Relaxed structures: B3As2Sb

In B3As2Sb, one As atom in 10 was replaced by Si, Se or Sn. All runs used one cell of 30 atoms, in which the atoms and the lattice relaxed.

Si substituting for As in B3As2Sb (I-4m2), 1 in 10, relaxed in r2SCAN (VASP):
30
Lattice="6.9664 3.489 0 3.4835 -6.9786 0 -5.2249 1.7448 -7.4322" pbc="T T T"
Sb -1.742 1.745 -7.43
B -1.741 -3.487 -6.056
B 1.741 -0.002 -6.056
B 1.742 3.489 -6.051
B 1.739 -3.487 -6.049
B -1.738 -0.002 -6.049
As -0.001 -3.499 -4.884
As 3.482 -3.499 -4.885
As 0.001 0.01 -4.884
As 3.483 0 -4.892
As 3.484 3.498 -4.885
B 0 -1.745 -3.719
B 3.481 -1.747 -3.714
B 6.997 -1.745 -3.692
B -0.031 1.745 -3.692
B 3.486 1.747 -3.714
Si 1.742 -5.234 -2.531
As 1.74 -1.75 -2.529
As 5.235 -1.748 -2.545
As 1.732 1.748 -2.545
As 5.227 1.75 -2.529
B 1.741 -3.512 -1.409
B 5.225 -3.489 -1.383
B 8.708 -3.466 -1.409
B 1.74 0.005 -1.387
B 5.226 -0.005 -1.387
Sb 3.472 -3.488 -0.007
Sb 6.978 -3.49 -0.007
Sb 10.438 -3.49 -0.006
Sb 6.978 0.001 -0.006

Si substituting for As in B3As2Sb (I-4m2), 1 in 10, relaxed in PBEsol (VASP):
30
Lattice="6.9466 3.4792 0 3.4736 -6.9591 0 -5.2101 1.7399 -7.4104" pbc="T T T"
Sb -1.737 1.74 -7.408
B -1.736 -3.477 -6.037
B 1.734 -3.477 -6.029
B -1.733 -0.002 -6.029
B 1.736 -0.002 -6.037
B 1.737 3.479 -6.032
As -0.001 -3.49 -4.869
As 3.472 -3.489 -4.87
As 0.001 0.01 -4.869
As 3.473 0 -4.877
As 3.475 3.489 -4.87
B 0 -1.74 -3.709
B 3.471 -1.742 -3.703
B 6.975 -1.74 -3.683
B -0.028 1.74 -3.683
B 3.476 1.742 -3.703
Si 1.737 -5.219 -2.524
As 1.735 -1.745 -2.523
As 5.22 -1.743 -2.538
As 1.727 1.743 -2.538
As 5.212 1.745 -2.523
B 1.736 -3.501 -1.405
B 5.21 -3.48 -1.381
B 8.684 -3.459 -1.405
B 1.735 0.005 -1.385
B 5.211 -0.006 -1.385
Sb 3.462 -3.478 -0.007
Sb 6.959 -3.481 -0.007
Sb 10.409 -3.481 -0.006
Sb 6.958 0 -0.006

Se substituting for As in B3As2Sb (I-4m2), 1 in 10, relaxed in r2SCAN (VASP):
30
Lattice="7.0149 3.5189 0 3.4854 -6.9936 0 -5.2501 1.7374 -7.431" pbc="T T T"
Sb -1.745 -1.756 -7.423
Sb 1.736 -1.745 -7.423
Sb -5.239 1.741 -7.429
Sb 1.745 1.752 -7.429
B 1.76 3.506 -6.054
B -1.764 -3.508 -6.046
B 1.744 -3.503 -6.049
B -1.753 0.001 -6.049
B 1.755 0.007 -6.046
As -0.007 -3.494 -4.891
As 3.493 -3.484 -4.894
As -0.001 -0.008 -4.891
As 3.503 0.009 -4.888
As 3.513 3.501 -4.894
B -0.004 -1.751 -3.713
B 3.495 -1.741 -3.719
B 6.938 -1.736 -3.749
B 0.068 1.754 -3.749
B 3.511 1.758 -3.719
Se 1.738 -5.247 -2.544
As 1.746 -1.74 -2.55
As 5.235 -1.739 -2.533
As 1.771 1.756 -2.533
As 5.26 1.757 -2.55
B 1.746 -3.453 -1.353
B 5.246 -3.488 -1.38
B 8.746 -3.523 -1.353
B 1.754 0.003 -1.379
B 5.252 0.015 -1.379
Sb 3.503 0.009 -0.002

Se substituting for As in B3As2Sb (I-4m2), 1 in 10, relaxed in PBEsol (VASP):
30
Lattice="6.99 3.5046 0 3.4767 -6.9726 0 -5.2333 1.734 -7.4075" pbc="T T T"
Sb -1.739 -1.752 -7.4
Sb 1.732 -1.738 -7.4
Sb -5.223 1.738 -7.405
Sb 1.739 1.745 -7.405
B -1.755 -3.497 -6.023
B 1.741 -3.49 -6.03
B -1.748 0 -6.03
B 1.747 0.007 -6.023
B 1.753 3.494 -6.032
As -0.004 -3.481 -4.876
As 3.483 -3.474 -4.878
As -0.004 -0.008 -4.876
As 3.491 0.007 -4.872
As 3.5 3.488 -4.878
B -0.004 -1.745 -3.702
B 3.486 -1.736 -3.707
B 6.928 -1.732 -3.732
B 0.054 1.747 -3.732
B 3.496 1.751 -3.707
Se 1.735 -5.231 -2.537
As 1.742 -1.737 -2.543
As 5.221 -1.734 -2.524
As 1.762 1.749 -2.524
As 5.241 1.751 -2.543
B 1.741 -3.454 -1.357
B 5.23 -3.479 -1.377
B 8.719 -3.504 -1.357
B 1.748 0 -1.376
B 5.235 0.014 -1.376
Sb 3.491 0.007 -0.001

Sn substituting for As in B3As2Sb (I-4m2), 1 in 10, relaxed in r2SCAN (VASP):
30
Lattice="7.0298 3.5223 0 3.512 -7.0388 0 -5.2709 1.7582 -7.4723" pbc="T T T"
Sb 1.758 -1.791 -7.461
Sb -1.759 -1.729 -7.461
Sb -5.259 1.749 -7.465
Sb 1.746 1.77 -7.465
B -1.78 -3.506 -6.111
B 1.736 -3.537 -6.069
B -1.737 0.017 -6.069
B 1.778 -0.014 -6.111
B 1.758 3.521 -6.089
As -0.032 -3.528 -4.927
As 3.52 -3.513 -4.926
As 0.031 0.008 -4.927
As 3.514 0.001 -4.921
As 3.508 3.515 -4.926
B 6.911 -1.764 -3.796
B 0.118 1.767 -3.796
B -0.001 -1.76 -3.736
B 3.486 -1.759 -3.73
B 3.543 1.762 -3.73
As 5.238 -1.778 -2.564
As 1.79 1.781 -2.564
Sn 1.755 -5.279 -2.532
As 1.743 -1.716 -2.538
As 5.286 1.719 -2.538
B 5.27 -3.518 -1.39
B 1.758 0.041 -1.401
B 5.271 -0.038 -1.401
B 1.752 -3.378 -1.322
B 5.277 3.38 -1.322
Sb 3.514 0.001 -0.003

Sn substituting for As in B3As2Sb (I-4m2), 1 in 10, relaxed in PBEsol (VASP):
30
Lattice="7.0081 3.5113 0 3.501 -7.0164 0 -5.2545 1.7526 -7.4486" pbc="T T T"
Sb 1.751 -1.785 -7.438
Sb -1.753 -1.723 -7.438
Sb -5.241 1.744 -7.441
Sb 1.739 1.764 -7.441
B -1.774 -3.495 -6.089
B 1.772 -0.014 -6.089
B 1.753 3.509 -6.067
B 1.73 -3.526 -6.048
B -1.732 0.017 -6.048
As -0.031 -3.516 -4.91
As 3.508 -3.501 -4.91
As 0.03 0.007 -4.91
As 3.503 0.001 -4.904
As 3.499 3.503 -4.91
B 6.89 -1.759 -3.784
B 0.117 1.762 -3.784
B -0.001 -1.754 -3.726
B 3.474 -1.753 -3.719
B 3.533 1.756 -3.719
As 5.221 -1.774 -2.556
As 1.786 1.776 -2.556
Sn 1.75 -5.263 -2.524
As 1.737 -1.71 -2.533
As 5.27 1.712 -2.533
B 5.254 -3.507 -1.386
B 1.753 0.042 -1.398
B 5.254 -0.039 -1.398
B 1.745 -3.367 -1.318
B 5.261 3.37 -1.318
Sb 3.503 0.001 -0.004
